Relaxed structures: PbSiP2

Hydrostatic pressure was applied to PbSiP2. The atoms and the lattice relaxed at each pressure.

PbSiP2 (R3m), at 1 GPa, relaxed in PBE+D3(BJ) (GPAW):
{"group": "R3m", "cell": {"a": 3.709, "c": 24.852}, "sites": [["P", "3a", 0, 0, 0.3582], ["P", "3a", 0, 0, 0.8993], ["Pb", "3a", 0, 0, 0.5051], ["Si", "3a", 0, 0, 0.9874]]}

PbSiP2 (R3m), at 2 GPa, relaxed in PBE+D3(BJ) (GPAW) (doubtful: the k-mesh, or the interpolation on it, may be too coarse):
{"group": "R3m", "cell": {"a": 3.688, "c": 24.557}, "sites": [["P", "3a", 0, 0, 0.1009], ["P", "3a", 0, 0, 0.6408], ["Pb", "3a", 0, 0, 0.4961], ["Si", "3a", 0, 0, 0.0121]]}

PbSiP2 (R3m), at 4 GPa, relaxed in PBE+D3(BJ) (GPAW) (doubtful):
{"group": "R3m", "cell": {"a": 3.599, "c": 24.251}, "sites": [["P", "3a", 0, 0, 0.3622], ["P", "3a", 0, 0, 0.8992], ["Pb", "3a", 0, 0, 0.4992], ["Si", "3a", 0, 0, 0.9893]]}
